Relaxed structures: Sc2CoGa

In Sc2CoGa, every Co atom was replaced by Mn, Ni or Pt. Each began in the structure of Sc2CoGa, and the atoms and the lattice relaxed within its symmetry.

Sc2CoGa (P4/mmm), spin-polarized, relaxed in r2SCAN (VASP):
{"group": "P4/mmm", "cell": {"a": 3.248, "c": 6.571}, "sites": [["Co", "1c", 0.5, 0.5, 0], ["Ga", "1d", 0.5, 0.5, 0.5], ["Sc", "2g", 0, 0, 0.2308]]}

Sc2CoGa (P4/mmm), spin-polarized, relaxed in LDA (GPAW):
{"group": "P4/mmm", "cell": {"a": 3.126, "c": 6.468}, "sites": [["Co", "1c", 0.5, 0.5, 0], ["Ga", "1d", 0.5, 0.5, 0.5], ["Sc", "2g", 0, 0, 0.2266]]}

Sc2CoGa (P4/mmm), spin-polarized, relaxed in r2SCAN+rVV10 (VASP):
{"group": "P4/mmm", "cell": {"a": 3.238, "c": 6.534}, "sites": [["Co", "1c", 0.5, 0.5, 0], ["Ga", "1d", 0.5, 0.5, 0.5], ["Sc", "2g", 0, 0, 0.2312]]}

Sc2CoGa (P4/mmm), spin-polarized, relaxed in MS-B86bl (VASP):
{"group": "P4/mmm", "cell": {"a": 3.27, "c": 6.582}, "sites": [["Co", "1c", 0.5, 0.5, 0], ["Ga", "1d", 0.5, 0.5, 0.5], ["Sc", "2g", 0, 0, 0.2307]]}

Sc2CoGa (P4/mmm), spin-polarized, relaxed in WC (SIESTA):
{"group": "P4/mmm", "cell": {"a": 3.161, "c": 6.568}, "sites": [["Co", "1c", 0.5, 0.5, 0], ["Ga", "1d", 0.5, 0.5, 0.5], ["Sc", "2g", 0, 0, 0.2265]]}

Sc2MnGa (P4/mmm), spin-polarized, relaxed in PBEsol (VASP):
{"group": "P4/mmm", "cell": {"a": 3.21, "c": 6.573}, "sites": [["Ga", "1d", 0.5, 0.5, 0.5], ["Mn", "1c", 0.5, 0.5, 0], ["Sc", "2g", 0, 0, 0.2304]]}

Sc2MnGa (P4/mmm), spin-polarized, relaxed in MS-B86bl (VASP):
{"group": "P4/mmm", "cell": {"a": 3.376, "c": 6.726}, "sites": [["Ga", "1d", 0.5, 0.5, 0.5], ["Mn", "1c", 0.5, 0.5, 0], ["Sc", "2g", 0, 0, 0.2472]]}

Sc2NiGa (P4/mmm), relaxed in MS-B86bl (VASP):
{"group": "P4/mmm", "cell": {"a": 3.252, "c": 6.626}, "sites": [["Ga", "1d", 0.5, 0.5, 0.5], ["Ni", "1c", 0.5, 0.5, 0], ["Sc", "2g", 0, 0, 0.2307]]}

Sc2PtGa (P4/mmm), relaxed in PBEsol (VASP):
{"group": "P4/mmm", "cell": {"a": 3.333, "c": 6.384}, "sites": [["Ga", "1d", 0.5, 0.5, 0.5], ["Pt", "1c", 0.5, 0.5, 0], ["Sc", "2g", 0, 0, 0.2431]]}

Sc2PtGa (P4/mmm), relaxed in LDA (GPAW):
{"group": "P4/mmm", "cell": {"a": 3.3, "c": 6.302}, "sites": [["Ga", "1d", 0.5, 0.5, 0.5], ["Pt", "1c", 0.5, 0.5, 0], ["Sc", "2g", 0, 0, 0.2437]]}

Sc2PtGa (P4/mmm), relaxed in r2SCAN+rVV10 (VASP):
{"group": "P4/mmm", "cell": {"a": 3.351, "c": 6.436}, "sites": [["Ga", "1d", 0.5, 0.5, 0.5], ["Pt", "1c", 0.5, 0.5, 0], ["Sc", "2g", 0, 0, 0.243]]}

Sc2PtGa (P4/mmm), relaxed in MS-B86bl (VASP):
{"group": "P4/mmm", "cell": {"a": 3.365, "c": 6.527}, "sites": [["Ga", "1d", 0.5, 0.5, 0.5], ["Pt", "1c", 0.5, 0.5, 0], ["Sc", "2g", 0, 0, 0.2411]]}

Sc2PtGa (P4/mmm), relaxed in WC (SIESTA):
{"group": "P4/mmm", "cell": {"a": 3.329, "c": 6.408}, "sites": [["Ga", "1d", 0.5, 0.5, 0.5], ["Pt", "1c", 0.5, 0.5, 0], ["Sc", "2g", 0, 0, 0.2423]]}

Sc2PtGa (P4/mmm), held on the lattice of Sc2CoGa, relaxed in r2SCAN (VASP):
{"group": "P4/mmm", "cell": {"a": 3.248, "c": 6.573}, "sites": [["Ga", "1d", 0.5, 0.5, 0.5], ["Pt", "1c", 0.5, 0.5, 0], ["Sc", "2g", 0, 0, 0.2427]]}

Sc2PtGa (P4/mmm), held on the lattice of Sc2CoGa, relaxed in PBEsol (VASP):
{"group": "P4/mmm", "cell": {"a": 3.171, "c": 6.559}, "sites": [["Ga", "1d", 0.5, 0.5, 0.5], ["Pt", "1c", 0.5, 0.5, 0], ["Sc", "2g", 0, 0, 0.2437]]}

Sc2PtGa (P4/mmm), held on the lattice of Sc2CoGa, relaxed in MS-B86bl (VASP):
{"group": "P4/mmm", "cell": {"a": 3.27, "c": 6.584}, "sites": [["Ga", "1d", 0.5, 0.5, 0.5], ["Pt", "1c", 0.5, 0.5, 0], ["Sc", "2g", 0, 0, 0.2412]]}
